Relaxed structures: Al2TaNbO8

In Al2TaNbO8, every Nb atom was replaced by V or Sb. Each began in the structure of Al2TaNbO8, and the atoms and the lattice relaxed within its symmetry.

Al2TaVO8 (Cm), held on the lattice of Al2TaNbO8, relaxed in PBEsol:
{"group": "Cm", "cell": {"a": 12.153, "b": 3.775, "c": 6.462, "beta": 107.75}, "sites": [["Al", "2a", 0.2087, 0, 0.8152], ["Al", "2a", 0.2966, 0.5, 0.1748], ["O", "2a", 0.0469, 0, 0.8544], ["O", "2a", 0.1413, 0.5, 0.1983], ["O", "2a", 0.1422, 0, 0.5228], ["O", "2a", 0.2416, 0.5, 0.8545], ["O", "2a", 0.2601, 0, 0.1392], ["O", "2a", 0.3582, 0.5, 0.4967], ["O", "2a", 0.3653, 0, 0.7997], ["O", "2a", 0.4414, 0.5, 0.1496], ["Ta", "2a", 0.1017, 0, 0.2295], ["V", "2a", 0.3959, 0.5, 0.7652]]}
